Relaxed structures: Zr2SSeTe2

Shear strain was applied to Zr2SSeTe2 between [11-20] and [1-100]. The strain is the decrease of the right angle between them, in hundredths of a radian. Only the atoms relaxed in the strained cells.

Zr2SSeTe2 (P3m1), +2.25% shear strain between [11-20] and [1-100], relaxed in PBE+D3(BJ) (VASP):
6
Lattice="1.9297 3.2998 0 1.856 -3.2572 0 0 0 -12.5396" pbc="T T T"
Te 1.907 1.115 -10.949
Te 3.781 0.042 -7.925
Zr 1.885 -1.071 -6.016
Se 1.927 1.113 -4.484
S 3.764 0.043 -1.641
Zr 1.878 -1.072 -0.335

Zr2SSeTe2 (P3m1), +4.5% shear strain between [11-20] and [1-100], relaxed in PBE+D3(BJ) (VASP):
6
Lattice="1.9666 3.3211 0 1.8191 -3.2359 0 0 0 -12.5396" pbc="T T T"
Te 1.918 1.138 -10.948
Te 3.781 0.083 -7.925
Zr 1.877 -1.05 -6.015
Se 1.965 1.133 -4.484
S 3.74 0.087 -1.64
Zr 1.861 -1.051 -0.336

Zr2SSeTe2 (P3m1), +6.75% shear strain between [11-20] and [1-100], relaxed in PBE+D3(BJ) (VASP):
6
Lattice="2.0035 3.3424 0 1.7822 -3.2147 0 0 0 -12.5396" pbc="T T T"
Te 1.927 1.161 -10.946
Te 3.783 0.125 -7.927
Zr 1.872 -1.026 -6.015
Se 2.005 1.153 -4.485
S 3.714 0.131 -1.639
Zr 1.842 -1.033 -0.337
